Relaxed structures: AlP

Films of AlP with (110) faces were cut to different thicknesses. Each has the bulk's composition, and bare surfaces. The in-plane lattice was held at the bulk's, and all atoms relaxed.

The (110) surface of AlP (F-43m), 3.8 Å film, relaxed in LDA (GPAW):
4
Lattice="5.4367 0 0 0 3.8443 0 0 0 14.9222" pbc="T T F"
P 3.847 0 6.32
Al 2.949 1.922 7.235
Al 0.231 0 7.687
P 1.129 1.922 8.602

The (110) surface of AlP (F-43m), 5.8 Å film, relaxed in LDA (GPAW):
6
Lattice="5.4367 0 0 0 3.8443 0 0 0 16.8443" pbc="T T F"
P 4.083 0 6.319
Al 2.924 1.922 6.86
Al 5.204 0 8.422
P 1.168 1.922 8.422
Al 2.924 1.922 9.984
P 4.083 0 10.526

The (110) surface of AlP (F-43m), 7.7 Å film, relaxed in LDA (GPAW):
8
Lattice="5.4367 0 0 0 3.8443 0 0 0 18.7665" pbc="T T F"
P 4.083 0 6.305
Al 2.987 1.922 6.97
Al 5.296 0 8.306
P 1.225 1.922 8.475
P 3.944 0 10.291
Al 2.577 1.922 10.46
Al 0.269 0 11.797
P 1.365 1.922 12.461

The (110) surface of AlP (F-43m), 9.6 Å film, relaxed in LDA (GPAW):
10
Lattice="5.4367 0 0 0 3.8443 0 0 0 20.6886" pbc="T T F"
P 4.123 0 6.323
Al 3.014 1.922 6.944
Al 5.307 0 8.351
P 1.234 1.922 8.427
P 4.005 0 10.344
Al 2.618 1.922 10.344
Al 5.307 0 12.338
P 1.234 1.922 12.262
Al 3.014 1.922 13.745
P 4.123 0 14.366
